Crystal record: Sc2NbO5 (Cmc21)

Sc2NbO5 was modelled from Sc2TiO5 (Cmc21) by replacing Ti by Nb.

How was it computed?
The geometry is from PBEsol (Quantum ESPRESSO, 45 Ry cutoff) under symmetry constraints. Values from the machine-learned potential MACE-MPA-0 follow a separate relaxation.

Computing times, on virtual CPUs of a shared server
Method | k-points | One run
PBEsol (Quantum ESPRESSO) | 10×10×4 | 4.3 min on 16 CPUs
MACE-MPA-0 | n/a | under 1 s on 1 CPU
One run is the wall time to compute the 16-atom cell from scratch, at fixed geometry with those k-points, plus any analysis of its bands, orbitals and charges, which differs between methods.

The density of states is a broadened average over interpolated bands, and can be 20% or more from the value at the Fermi level itself.

What does the calculation predict?
Property | PBEsol | MACE-MPA-0
Formation energy (eV/atom) | −3.211 | −3.281
Volume per atom (Å³) | 12.89 | 13.43
Bulk modulus (GPa) | n/a | 147
Density of states within 0.4 eV of E_F (states/eV per atom) | 0.36 | n/a

It has no band gap in PBEsol, and the states at the Fermi level are mainly Nb d.

What is known of its stability?
At 0 K, MACE-MPA-0 finds no imaginary vibration in a supercell of 64 atoms.

Where are the atoms?
data_Sc2NbO5
_symmetry_space_group_name_H-M 'Cmc21'
_symmetry_Int_Tables_number 36
_cell_length_a 3.968
_cell_length_b 10.034
_cell_length_c 10.363
_cell_angle_alpha 90
_cell_angle_beta 90
_cell_angle_gamma 90
loop_
_atom_site_label
_atom_site_fract_x
_atom_site_fract_y
_atom_site_fract_z
O1 0 0.5523 0.3855
O2 0 0.1854 0.5649
O3 0 0.2683 0.2498
O4 0 0.1941 0.9338
O5 0 0.5396 0.1168
Sc1 0 0.3635 0.4342
Sc2 0 0.6938 0.2504
Nb1 0 0.3564 0.0646